Relaxed structures: La3Se4

The amount of P in La3Se4 was varied, by putting it in place of one Se atom in cells of 28 and 14 atoms. In each cell the atoms and the lattice relaxed.

La3Se4 (I-43d), relaxed in r2SCAN+D4:
{"group": "I-43d", "cell": {"a": 9.072}, "sites": [["La", "12b", 0, 0.25, 0.875], ["Se", "16c", 0.0749, 0.4251, 0.5749]]}

La3Se4 (I-43d), relaxed in HISS:
{"group": "I-43d", "cell": {"a": 9.064}, "sites": [["La", "12b", 0, 0.25, 0.875], ["Se", "16c", 0.0749, 0.4251, 0.5749]]}

P substituting for Se in La3Se4 (I-43d), 6.25% P, relaxed in r2SCAN:
{"group": "R3", "cell": {"a": 12.888, "c": 15.716}, "sites": [["La", "9b", 0.0408, 0.84, 0.7125], ["La", "9b", 0.0413, 0.2005, 0.9539], ["La", "9b", 0.0416, 0.8339, 0.2079], ["La", "9b", 0.0418, 0.2082, 0.4578], ["P", "3a", 0, 0, 0.8267], ["Se", "3a", 0, 0, 0.0782], ["Se", "3a", 0, 0, 0.3253], ["Se", "3a", 0, 0, 0.5731], ["Se", "9b", 0.1161, 0.7362, 0.5591], ["Se", "9b", 0.1177, 0.3832, 0.8085], ["Se", "9b", 0.1179, 0.7361, 0.0578], ["Se", "9b", 0.1182, 0.3827, 0.3081]]}

P substituting for Se in La3Se4 (I-43d), 6.25% P, relaxed in PBEsol:
{"group": "R3", "cell": {"a": 12.655, "c": 15.457}, "sites": [["La", "9b", 0.0401, 0.838, 0.7122], ["La", "9b", 0.0411, 0.2025, 0.9548], ["La", "9b", 0.0416, 0.2086, 0.4581], ["La", "9b", 0.0416, 0.8333, 0.2082], ["P", "3a", 0, 0, 0.8282], ["Se", "3a", 0, 0, 0.0792], ["Se", "3a", 0, 0, 0.3271], ["Se", "3a", 0, 0, 0.5755], ["Se", "9b", 0.1146, 0.7325, 0.5584], ["Se", "9b", 0.1153, 0.7318, 0.0571], ["Se", "9b", 0.1154, 0.3842, 0.3072], ["Se", "9b", 0.1161, 0.3851, 0.8073]]}

P substituting for Se in La3Se4 (I-43d), 6.25% P, relaxed in r2SCAN+D4:
{"group": "R3", "cell": {"a": 12.837, "c": 15.661}, "sites": [["La", "9b", 0.0407, 0.8398, 0.7124], ["La", "9b", 0.0413, 0.2008, 0.9541], ["La", "9b", 0.0416, 0.8339, 0.2079], ["La", "9b", 0.0419, 0.2081, 0.4578], ["P", "3a", 0, 0, 0.827], ["Se", "3a", 0, 0, 0.0784], ["Se", "3a", 0, 0, 0.3256], ["Se", "3a", 0, 0, 0.5735], ["Se", "9b", 0.1157, 0.7357, 0.5591], ["Se", "9b", 0.1174, 0.3835, 0.8083], ["Se", "9b", 0.1175, 0.7354, 0.0577], ["Se", "9b", 0.1177, 0.3829, 0.3079]]}

P substituting for Se in La3Se4 (I-43d), 6.25% P, relaxed in HISS:
{"group": "R3", "cell": {"a": 12.832, "c": 15.691}, "sites": [["La", "9b", 0.0414, 0.8342, 0.207], ["La", "9b", 0.0426, 0.1964, 0.9525], ["La", "9b", 0.0435, 0.2083, 0.4573], ["La", "9b", 0.0442, 0.8461, 0.7126], ["P", "3a", 0, 0, 0.8275], ["Se", "3a", 0, 0, 0.082], ["Se", "3a", 0, 0, 0.3259], ["Se", "3a", 0, 0, 0.5709], ["Se", "9b", 0.1163, 0.7364, 0.5592], ["Se", "9b", 0.117, 0.3831, 0.8101], ["Se", "9b", 0.1194, 0.7372, 0.0579], ["Se", "9b", 0.1209, 0.3835, 0.3081]]}

P substituting for Se in La3Se4 (I-43d), 6.25% P, relaxed in HSE06:
{"group": "R3", "cell": {"a": 12.819, "c": 15.671}, "sites": [["La", "9b", 0.0415, 0.8345, 0.2071], ["La", "9b", 0.0425, 0.1973, 0.9528], ["La", "9b", 0.0435, 0.2081, 0.4574], ["La", "9b", 0.0435, 0.845, 0.7126], ["P", "3a", 0, 0, 0.8279], ["Se", "3a", 0, 0, 0.0816], ["Se", "3a", 0, 0, 0.3264], ["Se", "3a", 0, 0, 0.5721], ["Se", "9b", 0.116, 0.7355, 0.559], ["Se", "9b", 0.1169, 0.3836, 0.8095], ["Se", "9b", 0.1188, 0.7362, 0.0577], ["Se", "9b", 0.1198, 0.3836, 0.3078]]}

P substituting for Se in La3Se4 (I-43d), 12.5% P, relaxed in r2SCAN:
{"group": "R3", "cell": {"a": 12.882, "c": 7.832}, "sites": [["La", "9b", 0.1719, 0.4652, 0.0911], ["La", "9b", 0.1723, 0.7074, 0.5745], ["P", "3a", 0, 0, 0.6534], ["Se", "3a", 0, 0, 0.1522], ["Se", "9b", 0.0456, 0.4496, 0.4504], ["Se", "9b", 0.0496, 0.5982, 0.9488]]}

P substituting for Se in La3Se4 (I-43d), 12.5% P, relaxed in PBEsol:
{"group": "R3", "cell": {"a": 12.646, "c": 7.709}, "sites": [["La", "9b", 0.1708, 0.4642, 0.5907], ["La", "9b", 0.171, 0.7075, 0.0762], ["P", "3a", 0, 0, 0.1567], ["Se", "3a", 0, 0, 0.6555], ["Se", "9b", 0.048, 0.4477, 0.9492], ["Se", "9b", 0.0515, 0.6023, 0.4466]]}

P substituting for Se in La3Se4 (I-43d), 12.5% P, relaxed in r2SCAN+D4:
{"group": "R3", "cell": {"a": 12.832, "c": 7.806}, "sites": [["La", "9b", 0.1717, 0.465, 0.591], ["La", "9b", 0.1721, 0.7074, 0.0748], ["P", "3a", 0, 0, 0.1539], ["Se", "3a", 0, 0, 0.6526], ["Se", "9b", 0.0459, 0.4492, 0.9503], ["Se", "9b", 0.0499, 0.5989, 0.4484]]}

P substituting for Se in La3Se4 (I-43d), 12.5% P, relaxed in HISS:
{"group": "R3", "cell": {"a": 12.829, "c": 7.805}, "sites": [["La", "9b", 0.1726, 0.4655, 0.5911], ["La", "9b", 0.1731, 0.708, 0.074], ["P", "3a", 0, 0, 0.1546], ["Se", "3a", 0, 0, 0.6533], ["Se", "9b", 0.0457, 0.4495, 0.9503], ["Se", "9b", 0.0499, 0.5984, 0.4487]]}

P substituting for Se in La3Se4 (I-43d), 12.5% P, relaxed in HSE06:
{"group": "R3", "cell": {"a": 12.814, "c": 7.8}, "sites": [["La", "9b", 0.1725, 0.4654, 0.5911], ["La", "9b", 0.1729, 0.708, 0.0743], ["P", "3a", 0, 0, 0.1552], ["Se", "3a", 0, 0, 0.6539], ["Se", "9b", 0.0463, 0.4492, 0.95], ["Se", "9b", 0.0503, 0.5992, 0.4482]]}
